Relaxed structures: LaB2O4Cl

Hydrostatic pressure was applied to LaB2O4Cl. The atoms and the lattice relaxed at each pressure.

LaB2O4Cl (P-1), at 4 GPa, relaxed in PBEsol (VASP):
{"group": "P-1", "cell": {"a": 4.19, "b": 6.518, "c": 7.848, "alpha": 82.66, "beta": 89.24, "gamma": 71.93}, "sites": [["B", "2i", 0.1662, 0.3519, 0.8511], ["B", "2i", 0.4384, 0.4318, 0.1969], ["Cl", "2i", 0.1427, 0.2113, 0.5422], ["La", "2i", 0.2213, 0.026, 0.2251], ["O", "2i", 0.0985, 0.4575, 0.1771], ["O", "2i", 0.1616, 0.1534, 0.9211], ["O", "2i", 0.3585, 0.7714, 0.7837], ["O", "2i", 0.4825, 0.3753, 0.817]]}

LaB2O4Cl (P-1), at 8 GPa, relaxed in PBEsol (VASP):
{"group": "P-1", "cell": {"a": 4.156, "b": 6.461, "c": 7.663, "alpha": 82.67, "beta": 89.19, "gamma": 71.78}, "sites": [["B", "2i", 0.1632, 0.3547, 0.8521], ["B", "2i", 0.4422, 0.4267, 0.1986], ["Cl", "2i", 0.1358, 0.2214, 0.5405], ["La", "2i", 0.2287, 0.0199, 0.2281], ["O", "2i", 0.1017, 0.4523, 0.1752], ["O", "2i", 0.1597, 0.154, 0.9216], ["O", "2i", 0.3524, 0.7774, 0.7774], ["O", "2i", 0.4815, 0.3781, 0.8179]]}

LaB2O4Cl (P-1), at 12 GPa, relaxed in PBEsol (VASP):
{"group": "P-1", "cell": {"a": 4.128, "b": 6.409, "c": 7.507, "alpha": 82.74, "beta": 89.14, "gamma": 71.64}, "sites": [["B", "2i", 0.1604, 0.3566, 0.8536], ["B", "2i", 0.4456, 0.4229, 0.1999], ["Cl", "2i", 0.1298, 0.23, 0.5398], ["La", "2i", 0.2346, 0.0151, 0.231], ["O", "2i", 0.1045, 0.4481, 0.1736], ["O", "2i", 0.1574, 0.1538, 0.9224], ["O", "2i", 0.3475, 0.782, 0.7704], ["O", "2i", 0.4807, 0.38, 0.8206]]}
